Relaxed structures: Fe3CoNi6

Films of Fe3CoNi6 with (010) faces were cut to different thicknesses. Each has the bulk's composition, and bare surfaces. Indices refer to the conventional cell of the ordered crystal (P21/m). The in-plane lattice was held at the bulk's, and all atoms relaxed.

Fe3CoNi6 (P21/m), spin-polarized, relaxed in PBEsol:
{"group": "P2_1/m", "cell": {"a": 6.551, "b": 4.007, "c": 8.539, "beta": 108.65}, "sites": [["Co", "2e", 0.0979, 0.25, 0.5644], ["Fe", "2e", 0.0963, 0.75, 0.2349], ["Fe", "2e", 0.2991, 0.75, 0.0319], ["Fe", "2e", 0.3027, 0.25, 0.3689], ["Ni", "2e", 0.1007, 0.25, 0.0672], ["Ni", "2e", 0.1025, 0.75, 0.7327], ["Ni", "2e", 0.2995, 0.75, 0.5355], ["Ni", "2e", 0.3001, 0.25, 0.8635], ["Ni", "2e", 0.4992, 0.25, 0.1665], ["Ni", "2e", 0.4996, 0.25, 0.6684]]}

The (010) surface of Fe3CoNi6 (P21/m), 4.0 Å film, spin-polarized, relaxed in r2SCAN:
20
Lattice="8.6439 -0.0286 0 -2.1417 6.2646 0 0 0 15.0033" pbc="T T F"
Ni 0.368 0.663 6.511
Fe 2.568 1.921 6.468
Ni 6.854 1.883 6.5
Ni 0.374 3.124 6.5
Ni 2.548 4.408 6.541
Ni 0.414 5.647 6.52
Fe 4.679 5.703 6.504
Co 4.68 0.619 6.571
Ni 4.709 3.185 6.569
Fe 6.915 4.36 6.576
Fe -0.413 1.876 8.427
Ni 1.793 3.051 8.434
Co 1.822 5.617 8.432
Fe 1.823 0.533 8.499
Ni 6.089 0.589 8.483
Ni 3.954 1.828 8.462
Ni 6.128 3.112 8.503
Fe 3.935 4.315 8.536
Ni -0.352 4.353 8.504
Ni 6.134 5.573 8.492

The (010) surface of Fe3CoNi6 (P21/m), 4.0 Å film, spin-polarized, relaxed in PBEsol:
20
Lattice="8.539 0 0 -2.0952 6.2066 0 0 0 15.0033" pbc="T T F"
Ni 0.361 0.647 6.516
Fe 2.515 1.884 6.518
Ni 6.773 1.872 6.513
Ni 0.37 3.096 6.509
Ni 2.529 4.379 6.529
Ni 0.408 5.6 6.539
Fe 4.639 5.635 6.518
Co 4.62 0.616 6.573
Ni 4.65 3.132 6.56
Fe 6.82 4.34 6.578
Fe -0.376 1.867 8.425
Ni 1.794 3.075 8.443
Co 1.824 5.591 8.43
Fe 1.805 0.571 8.485
Ni 6.036 0.607 8.464
Ni 3.914 1.827 8.475
Ni 6.074 3.111 8.494
Ni -0.329 4.334 8.491
Fe 3.928 4.323 8.485
Ni 6.083 5.56 8.487

The (010) surface of Fe3CoNi6 (P21/m), 6.0 Å film, spin-polarized, relaxed in r2SCAN:
30
Lattice="8.6439 -0.0286 0 -2.1417 6.2646 0 0 0 17.0066" pbc="T T F"
Fe 4.665 5.689 6.448
Ni 0.352 0.648 6.515
Co 4.676 0.628 6.54
Fe 2.56 1.919 6.467
Ni 6.858 1.868 6.514
Ni 0.364 3.104 6.509
Ni 4.716 3.162 6.53
Ni 2.512 4.4 6.535
Fe 6.909 4.362 6.538
Ni 0.413 5.631 6.527
Fe 1.81 0.507 8.503
Ni 6.105 0.586 8.503
Ni 3.961 1.829 8.503
Fe -0.413 1.858 8.503
Ni 1.78 3.059 8.503
Ni 6.116 3.075 8.503
Ni -0.308 4.34 8.503
Fe 3.926 4.285 8.503
Co 1.828 5.624 8.503
Ni 6.092 5.563 8.503
Ni 0.352 0.648 10.492
Co 4.676 0.628 10.467
Fe 2.56 1.919 10.539
Ni 6.858 1.868 10.493
Ni 0.364 3.104 10.498
Ni 4.716 3.162 10.477
Ni 2.512 4.4 10.471
Fe 6.909 4.362 10.469
Ni 0.413 5.631 10.48
Fe 4.665 5.689 10.559

The (010) surface of Fe3CoNi6 (P21/m), 6.0 Å film, spin-polarized, relaxed in PBEsol:
30
Lattice="8.539 0 0 -2.0952 6.2066 0 0 0 17.0066" pbc="T T F"
Ni 0.345 0.63 6.514
Fe 2.508 1.882 6.522
Ni 6.772 1.853 6.522
Ni 0.36 3.08 6.518
Ni 4.655 3.117 6.54
Ni 2.506 4.378 6.537
Ni 0.418 5.593 6.536
Fe 4.623 5.619 6.493
Co 4.622 0.62 6.557
Fe 6.824 4.339 6.55
Fe 1.793 0.583 8.503
Ni 6.045 0.62 8.503
Fe -0.35 1.853 8.503
Ni 3.934 1.854 8.503
Ni 1.788 3.095 8.503
Ni 6.072 3.091 8.503
Ni -0.297 4.336 8.503
Fe 3.928 4.314 8.503
Co 1.817 5.583 8.503
Ni 6.058 5.564 8.503
Co 4.622 0.62 10.45
Ni 0.345 0.63 10.493
Fe 2.508 1.882 10.485
Ni 6.772 1.853 10.485
Ni 0.36 3.08 10.488
Ni 4.655 3.117 10.466
Fe 6.824 4.339 10.456
Ni 2.506 4.378 10.469
Ni 0.418 5.593 10.471
Fe 4.623 5.619 10.513

The (010) surface of Fe3CoNi6 (P21/m), 8.0 Å film, spin-polarized, relaxed in r2SCAN:
40
Lattice="8.6439 -0.0286 0 -2.1417 6.2646 0 0 0 19.0099" pbc="T T F"
Fe 4.661 5.693 6.447
Ni 0.334 0.64 6.478
Fe 2.547 1.894 6.481
Ni 6.857 1.874 6.51
Ni 0.367 3.099 6.503
Ni 4.714 3.152 6.522
Ni 2.518 4.388 6.524
Fe 6.901 4.365 6.536
Ni 0.411 5.601 6.495
Co 4.671 0.619 6.56
Fe 1.834 0.537 8.416
Ni 6.111 0.594 8.505
Ni 3.988 1.85 8.512
Fe -0.394 1.855 8.492
Ni 1.786 3.096 8.487
Ni 6.12 3.09 8.497
Fe 3.948 4.313 8.483
Ni -0.312 4.352 8.503
Co 1.831 5.633 8.479
Ni 6.116 5.579 8.495
Co 4.671 0.603 10.531
Ni 0.387 0.656 10.515
Fe 2.554 1.923 10.527
Ni 6.815 1.884 10.507
Ni 0.383 3.146 10.513
Ni 4.716 3.14 10.523
Ni 2.514 4.386 10.498
Fe 6.896 4.381 10.518
Ni 0.391 5.641 10.505
Fe 4.669 5.699 10.594
Ni 6.092 0.635 12.515
Ni 3.984 1.848 12.486
Fe -0.398 1.871 12.474
Ni 1.788 3.084 12.488
Ni 6.135 3.137 12.506
Fe 3.955 4.342 12.529
Ni -0.355 4.362 12.499
Co 1.831 5.617 12.45
Ni 6.168 5.596 12.532
Fe 1.841 0.543 12.563

The (010) surface of Fe3CoNi6 (P21/m), 8.0 Å film, spin-polarized, relaxed in PBEsol:
40
Lattice="8.539 0 0 -2.0952 6.2066 0 0 0 19.0099" pbc="T T F"
Ni 0.349 0.634 6.501
Fe 2.516 1.876 6.526
Ni 6.78 1.863 6.52
Ni 0.368 3.084 6.518
Ni 4.66 3.122 6.544
Ni 2.518 4.379 6.538
Ni 0.419 5.586 6.534
Fe 4.626 5.625 6.502
Co 4.625 0.62 6.571
Fe 6.827 4.342 6.555
Fe 1.799 0.596 8.472
Ni 6.047 0.625 8.507
Fe -0.351 1.855 8.488
Ni 3.944 1.859 8.515
Ni 1.789 3.104 8.496
Ni 6.069 3.101 8.502
Ni -0.3 4.343 8.511
Fe 3.936 4.326 8.496
Co 1.823 5.598 8.487
Ni 6.075 5.577 8.498
Ni 0.369 0.63 10.512
Co 4.621 0.609 10.523
Fe 2.508 1.88 10.514
Ni 6.744 1.864 10.499
Ni 0.374 3.106 10.508
Ni 4.655 3.103 10.514
Ni 2.5 4.347 10.495
Fe 6.795 4.352 10.522
Ni 0.397 5.581 10.503
Fe 4.645 5.611 10.538
Co 1.819 5.587 12.439
Fe 1.818 0.581 12.508
Ni 6.025 0.621 12.476
Ni 3.926 1.828 12.472
Fe -0.383 1.865 12.455
Ni 1.784 3.084 12.466
Ni 6.076 3.123 12.492
Ni -0.336 4.344 12.49
Fe 3.927 4.33 12.484
Ni 6.095 5.572 12.509
